Relaxed structures: InGa5Te6

Biaxial strain was applied to a sheet of InGa5Te6 in its plane. Positive strain is tensile. Only the atoms relaxed in the strained cells.

A sheet of InGa5Te6, relaxed in r2SCAN (VASP):
12
Lattice="12.094 -0.0029 0 -0.7049 4.0715 0 0 0 18.5973" pbc="T T F"
Te 4.865 2.939 6.537
Te 9.218 1.596 7.405
Te 1.696 0.294 7.463
Ga 4.27 0.739 7.958
In 7.125 3.33 8.195
Ga 0.815 2.238 9.102
Ga 10.589 1.833 9.716
Ga 4.294 0.743 10.401
Ga 7.058 3.319 10.786
Te 2.449 2.521 11.213
Te 9.627 3.763 11.334
Te 6.33 1.096 12.087

A sheet of InGa5Te6, relaxed in PBEsol (GPAW):
12
Lattice="11.9916 -0.0031 0 -0.699 4.0375 0 0 0 18.5973" pbc="T T F"
Te 4.835 2.916 6.51
Te 9.119 1.579 7.421
Te 1.686 0.292 7.45
Ga 4.253 0.736 7.947
In 7.035 3.297 8.211
Ga 0.817 2.221 9.096
Ga 10.487 1.816 9.715
Ga 4.284 0.742 10.394
Ga 6.986 3.289 10.79
Te 2.436 2.501 11.205
Te 9.543 3.731 11.341
Te 6.275 1.086 12.116

A sheet of InGa5Te6, -2.4% biaxial strain in its plane, relaxed in r2SCAN (VASP):
12
Lattice="11.8025 -0.0026 0 -0.6878 3.9729 0 0 0 18.5973" pbc="T T F"
Te 4.782 2.874 6.471
Te 1.633 0.283 7.394
Te 9.032 1.564 7.405
Ga 4.187 0.725 7.926
In 6.941 3.248 8.237
Ga 0.79 2.183 9.061
Ga 10.331 1.789 9.738
Ga 4.196 0.726 10.379
Ga 6.878 3.237 10.831
Te 2.347 2.452 11.207
Te 9.426 3.678 11.393
Te 6.144 1.064 12.156

A sheet of InGa5Te6, -2.4% biaxial strain in its plane, relaxed in PBEsol (GPAW):
12
Lattice="11.7049 -0.003 0 -0.6823 3.9409 0 0 0 18.5973" pbc="T T F"
Te 4.755 2.853 6.442
Te 1.619 0.28 7.381
Te 8.938 1.548 7.42
Ga 4.168 0.722 7.912
In 6.852 3.216 8.251
Ga 0.796 2.167 9.061
Ga 10.233 1.772 9.738
Ga 4.191 0.726 10.367
Ga 6.809 3.208 10.834
Te 2.338 2.434 11.203
Te 9.346 3.648 11.404
Te 6.089 1.054 12.184

A sheet of InGa5Te6, -1.2% biaxial strain in its plane, relaxed in r2SCAN (VASP):
12
Lattice="11.9476 -0.0026 0 -0.6963 4.0217 0 0 0 18.5973" pbc="T T F"
Te 4.823 2.906 6.506
Te 1.663 0.288 7.424
Te 9.126 1.58 7.406
Ga 4.226 0.732 7.942
In 7.034 3.289 8.219
Ga 0.802 2.21 9.077
Ga 10.462 1.811 9.728
Ga 4.241 0.734 10.39
Ga 6.971 3.278 10.812
Te 2.394 2.486 11.208
Te 9.529 3.721 11.365
Te 6.235 1.08 12.121

A sheet of InGa5Te6, -1.2% biaxial strain in its plane, relaxed in PBEsol (GPAW):
12
Lattice="11.8488 -0.003 0 -0.6907 3.9893 0 0 0 18.5973" pbc="T T F"
Te 4.795 2.885 6.476
Te 1.653 0.286 7.417
Te 9.03 1.563 7.421
Ga 4.211 0.729 7.93
In 6.945 3.257 8.23
Ga 0.807 2.194 9.08
Ga 10.361 1.794 9.727
Ga 4.237 0.734 10.38
Ga 6.897 3.248 10.811
Te 2.387 2.468 11.204
Te 9.444 3.689 11.373
Te 6.183 1.07 12.149

A sheet of InGa5Te6, +1.2% biaxial strain in its plane, relaxed in r2SCAN (VASP):
12
Lattice="12.2378 -0.0027 0 -0.7132 4.1194 0 0 0 18.5973" pbc="T T F"
Te 4.908 2.971 6.57
Te 9.305 1.611 7.406
Te 1.727 0.299 7.491
Ga 4.312 0.747 7.973
In 7.212 3.37 8.179
Ga 0.825 2.264 9.115
Ga 10.715 1.855 9.704
Ga 4.345 0.752 10.415
Ga 7.15 3.359 10.769
Te 2.498 2.554 11.211
Te 9.729 3.806 11.305
Te 6.422 1.112 12.057

A sheet of InGa5Te6, +1.2% biaxial strain in its plane, relaxed in PBEsol (GPAW):
12
Lattice="12.1366 -0.0031 0 -0.7075 4.0862 0 0 0 18.5973" pbc="T T F"
Te 4.878 2.949 6.545
Te 9.208 1.594 7.422
Te 1.718 0.297 7.483
Ga 4.294 0.743 7.963
In 7.125 3.338 8.194
Ga 0.829 2.248 9.113
Ga 10.615 1.838 9.704
Ga 4.332 0.75 10.406
Ga 7.078 3.33 10.771
Te 2.486 2.535 11.205
Te 9.645 3.774 11.311
Te 6.368 1.103 12.082

A sheet of InGa5Te6, +2.4% biaxial strain in its plane, relaxed in r2SCAN (VASP):
12
Lattice="12.3829 -0.0027 0 -0.7217 4.1682 0 0 0 18.5973" pbc="T T F"
Te 4.952 3.004 6.604
Te 9.392 1.626 7.407
Te 1.755 0.304 7.518
Ga 4.347 0.753 7.986
In 7.299 3.41 8.168
Ga 0.838 2.292 9.129
Ga 10.843 1.877 9.689
Ga 4.397 0.761 10.425
Ga 7.247 3.401 10.758
Te 2.548 2.588 11.209
Te 9.838 3.85 11.277
Te 6.512 1.127 12.027

A sheet of InGa5Te6, +2.4% biaxial strain in its plane, relaxed in PBEsol (GPAW):
12
Lattice="12.2805 -0.0031 0 -0.7158 4.1347 0 0 0 18.5973" pbc="T T F"
Te 4.92 2.981 6.581
Te 9.296 1.609 7.422
Te 1.748 0.303 7.514
Ga 4.333 0.75 7.979
In 7.215 3.378 8.178
Ga 0.84 2.275 9.128
Ga 10.741 1.86 9.691
Ga 4.381 0.758 10.418
Ga 7.171 3.371 10.753
Te 2.535 2.568 11.204
Te 9.749 3.817 11.281
Te 6.46 1.118 12.048
